Crystal record: Zr4C2SbTe (P-6m2)

This crystal was built from Hf4C2SbTe (P-6m2) by replacing Hf by Zr.

The geometry is from r2SCAN (our DFT code, 500 eV cutoff) under symmetry constraints. Values from PBEsol (our DFT code) and the machine-learned potential PET-OMat-S follow a separate relaxation.

Computing times, on virtual CPUs of a shared AMD EPYC server
Method | k-points | One run
r2SCAN (our DFT code) | 13×13×3 | 52 s on 1 CPU
PBEsol (our DFT code) | 13×13×3 | 33 s on 1 CPU
MS2 (GPAW) | 13×13×3 | not given
rMGGAC (VASP) | 13×13×3 | not given
HSE06 (our DFT code) | 11×11×3 | 40 s on 8 CPUs
PET-OMat-S | n/a | under 1 s on 1 CPU
One run is the wall time to compute the 8-atom cell from scratch, at fixed geometry with those k-points, plus any analysis of its bands, orbitals and charges, which differs between methods.

The formation energy's elemental references include diamond-cubic C. The resistivity is only the part that phonons cause in a perfect, ordered crystal, by the Boltzmann equation with harmonic phonons and no thermal expansion. In tests, half of 74 compounds measured 1.1 to 2 times r2SCAN's value, or 1.2 to 2.1 times PBEsol's, in part from their defects. A quarter measured more, carbides often several times as much, and a few about a third less than was computed. The mean over directions is the inverse of the mean conductivity, and is near a polycrystal's value.

Property | r2SCAN | PBEsol | PET-OMat-S
Formation energy (eV/atom) | −1.007 | −0.953 | −0.890
Volume per atom (Å³) | 18.15 | 17.57 | 18.18
Resistivity from phonons at 300 K (mean over directions), in μΩ cm | 37.3 | 26.3 | n/a
Bulk modulus (GPa) | n/a | 148 | 132

It has no band gap in r2SCAN, and the states at the Fermi level are mainly Zr d and Sb p. It has none in HSE06 either.

At 0 K, r2SCAN finds no imaginary vibration in a supercell of 256 atoms.

data_Zr4C2SbTe
_symmetry_space_group_name_H-M 'P-6m2'
_symmetry_Int_Tables_number 187
_cell_length_a 3.515
_cell_length_b 3.515
_cell_length_c 13.568
_cell_angle_alpha 90
_cell_angle_beta 90
_cell_angle_gamma 120
loop_
_atom_site_label
_atom_site_fract_x
_atom_site_fract_y
_atom_site_fract_z
C1 0.3333 0.6667 0.2526
Sb1 0.6667 0.3333 0
Te1 0 0 0.5
Zr1 0.6667 0.3333 0.3411
Zr2 0 0 0.1644